Relaxed structures: FeSO4F

In FeSO4F, one O atom in 16 (site 1 of 2) was replaced by N, Cl or Br. All runs used one cell of 28 atoms, in which the atoms and the lattice relaxed.

FeSO4F (C2/c), spin-polarized, not the ground state, relaxed in r2SCAN:
{"group": "C2/c", "cell": {"a": 7.35, "b": 7.081, "c": 7.343, "beta": 119.63}, "sites": [["F", "4e", 0, 0.3352, 0.75], ["Fe", "4c", 0.25, 0.25, 0], ["O", "8f", 0.0981, 0.2587, 0.1622], ["O", "8f", 0.1611, 0.0165, 0.4182], ["S", "4e", 0, 0.1351, 0.25]]}

FeSO4F (C2/c), spin-polarized, not the ground state, relaxed in PBEsol:
{"group": "C2/c", "cell": {"a": 7.356, "b": 7.16, "c": 7.371, "beta": 119.58}, "sites": [["F", "4e", 0, 0.334, 0.25], ["Fe", "4d", 0.25, 0.25, 0.5], ["O", "8f", 0.0966, 0.2544, 0.6603], ["O", "8f", 0.1633, 0.013, 0.917], ["S", "4e", 0, 0.1311, 0.75]]}

N substituting for O (site 1 of 2) in FeSO4F (C2/c), 1 in 16, spin-polarized, not the ground state, relaxed in r2SCAN:
28
Lattice="0.0672 -7.6918 -0.1326 -0.0553 3.9577 6.5197 -6.853 0.0606 0.0676" pbc="T T T"
Fe -1.683 -5.757 -0.073
Fe -5.111 -1.893 0.047
O -4.925 -3.752 0.707
O -1.519 0.064 0.71
O -3.39 -5.595 0.943
O -6.83 -1.704 1.073
F -0.674 -5.079 1.442
F -4.086 -1.17 1.491
S -4.088 -4.516 1.666
S -0.734 -0.707 1.702
O -3.104 -3.634 2.315
O -6.625 0.25 2.46
O -4.957 -5.149 2.678
O -1.616 -1.33 2.691
Fe -3.511 -1.853 3.25
Fe -6.869 2.018 3.319
N -5.227 -2.36 3.661
O -1.862 1.483 3.798
O -0.222 -3.888 3.981
O -3.701 -0.044 4.112
S -6.126 -2.97 4.789
S -2.735 0.837 4.797
F -2.731 -2.469 4.915
F -6.173 1.432 5.03
O -6.852 -1.903 5.493
O -3.462 1.901 5.509
O -5.305 -3.726 5.751
O -1.915 0.066 5.758

N substituting for O (site 1 of 2) in FeSO4F (C2/c), 1 in 16, spin-polarized, not the ground state, relaxed in PBEsol:
28
Lattice="0.1041 -7.7821 -0.1069 -0.0513 3.9829 6.5055 -6.7818 0.095 0.0432" pbc="T T T"
Fe -5.068 -1.889 0.047
O -1.593 0.115 0.749
O -4.95 -3.732 0.766
O -3.336 -5.539 0.885
O -0.039 -1.732 0.958
F -0.628 -5.154 1.451
F -4.061 -1.157 1.494
S -4.048 -4.502 1.664
S -0.773 -0.682 1.702
O -3.049 -3.6 2.304
O -6.571 0.289 2.441
O -4.85 -5.193 2.701
O -1.632 -1.334 2.718
Fe -3.465 -1.881 3.241
Fe -0.028 1.975 3.254
N -5.078 -2.339 3.643
O -1.872 1.491 3.757
O -0.152 -3.986 4.008
O -3.681 -0.094 4.134
S -5.952 -3.028 4.761
S -2.681 0.789 4.788
F -2.647 -2.512 4.897
F -6.099 1.455 4.998
O -6.676 -1.964 5.491
O -3.383 1.826 5.575
O -5.108 -3.808 5.697
O -1.779 0.006 5.675
Fe -1.665 -1.835 6.418

Cl substituting for O (site 1 of 2) in FeSO4F (C2/c), 1 in 16, spin-polarized, not the ground state, relaxed in r2SCAN:
28
Lattice="-0.1041 -7.8747 0.1722 -0.0607 3.7841 6.4046 -7.083 -0.1072 0.1723" pbc="T T T"
Fe -2.027 -5.953 0.257
O -0.069 -1.414 0.485
O -3.881 -5.541 0.852
O -1.979 0.035 0.851
O -5.58 -3.848 1.055
S -0.933 -0.784 1.493
F -4.417 -1.421 1.727
S -4.672 -4.744 1.813
F -1.216 -5.314 1.913
O -1.563 -1.863 2.289
O -0.102 0.055 2.39
O -5.466 -5.646 2.65
O -3.756 -3.947 2.662
Fe -3.299 -2.091 3.188
Fe -0.069 1.855 3.194
O -3.331 -0.248 3.956
O -0.192 -4.119 4.231
Cl -5.71 -1.931 4.319
O -1.747 1.528 4.297
F -2.683 -2.764 4.904
F -6.093 1.105 4.86
S -2.567 0.517 4.973
S -6.441 -3.516 5.357
O -5.289 -4.262 5.83
O -1.709 -0.397 5.764
O -3.499 1.204 5.886
O -7.176 -2.833 6.401
Fe -5.328 1.665 6.545

Cl substituting for O (site 1 of 2) in FeSO4F (C2/c), 1 in 16, spin-polarized, not the ground state, relaxed in PBEsol:
28
Lattice="-0.1034 -7.9201 0.1498 -0.0576 3.8246 6.4253 -7.0813 -0.1068 0.1685" pbc="T T T"
Fe -2.028 -5.983 0.242
O -0.071 -1.424 0.492
O -3.868 -5.565 0.846
O -1.972 0.062 0.867
O -5.567 -3.852 1.044
S -0.918 -0.763 1.507
F -4.404 -1.423 1.717
S -4.65 -4.745 1.811
F -1.192 -5.344 1.887
O -1.555 -1.831 2.332
O -0.058 0.079 2.388
O -3.713 -3.936 2.641
O -5.443 -5.637 2.672
Fe -3.299 -2.085 3.19
Fe -0.058 1.869 3.204
O -3.377 -0.26 3.974
O -0.227 -4.163 4.233
Cl -5.711 -1.98 4.26
O -1.758 1.514 4.261
F -2.697 -2.76 4.91
F -6.103 1.117 4.881
S -2.583 0.519 4.971
S -6.454 -3.543 5.339
O -5.293 -4.289 5.819
O -1.719 -0.395 5.772
O -3.499 1.238 5.888
O -7.178 -2.826 6.381
Fe -5.321 1.695 6.555

Br substituting for O (site 1 of 2) in FeSO4F (C2/c), 1 in 16, spin-polarized, not the ground state, relaxed in r2SCAN:
28
Lattice="-0.1228 -7.9394 0.2189 -0.0634 3.7754 6.4043 -7.0985 -0.1259 0.1859" pbc="T T T"
Fe -2.061 -6.02 0.301
O -0.065 -1.431 0.493
O -1.996 0.01 0.827
O -3.918 -5.614 0.901
O -5.587 -3.885 1.067
S -0.946 -0.794 1.482
F -4.401 -1.457 1.728
S -4.701 -4.788 1.846
F -1.277 -5.384 1.974
O -1.568 -1.873 2.285
O -0.128 0.068 2.372
O -5.518 -5.659 2.691
O -3.771 -3.993 2.682
Fe -3.294 -2.138 3.2
Fe -0.082 1.861 3.193
O -3.29 -0.282 3.95
O -0.242 -4.216 4.323
Br -5.761 -1.884 4.348
O -1.713 1.48 4.361
F -2.691 -2.811 4.925
F -6.082 1.089 4.85
S -2.554 0.465 5.002
S -6.494 -3.624 5.452
O -1.728 -0.464 5.81
O -5.334 -4.369 5.916
O -3.51 1.145 5.895
O -7.23 -2.953 6.509
Fe -5.335 1.62 6.556

Br substituting for O (site 1 of 2) in FeSO4F (C2/c), 1 in 16, spin-polarized, not the ground state, relaxed in PBEsol:
28
Lattice="-0.1248 -7.9629 0.1977 -0.0568 3.8039 6.4205 -7.1006 -0.1278 0.1796" pbc="T T T"
Fe -2.063 -6.036 0.283
O -0.068 -1.436 0.496
O -1.995 0.033 0.845
O -3.905 -5.619 0.885
O -5.588 -3.885 1.054
S -0.938 -0.78 1.495
F -4.399 -1.457 1.719
S -4.691 -4.787 1.837
F -1.26 -5.4 1.95
O -1.566 -1.854 2.318
O -0.096 0.082 2.38
O -5.504 -5.665 2.692
O -3.753 -3.982 2.671
Fe -3.302 -2.133 3.2
Fe -0.071 1.869 3.2
O -3.323 -0.285 3.955
O -0.254 -4.233 4.302
Br -5.747 -1.896 4.318
O -1.72 1.482 4.336
F -2.702 -2.806 4.926
F -6.089 1.091 4.862
S -2.563 0.47 4.997
S -6.501 -3.635 5.426
O -1.728 -0.461 5.808
O -5.336 -4.384 5.9
O -3.51 1.17 5.9
O -7.238 -2.947 6.485
Fe -5.329 1.642 6.56
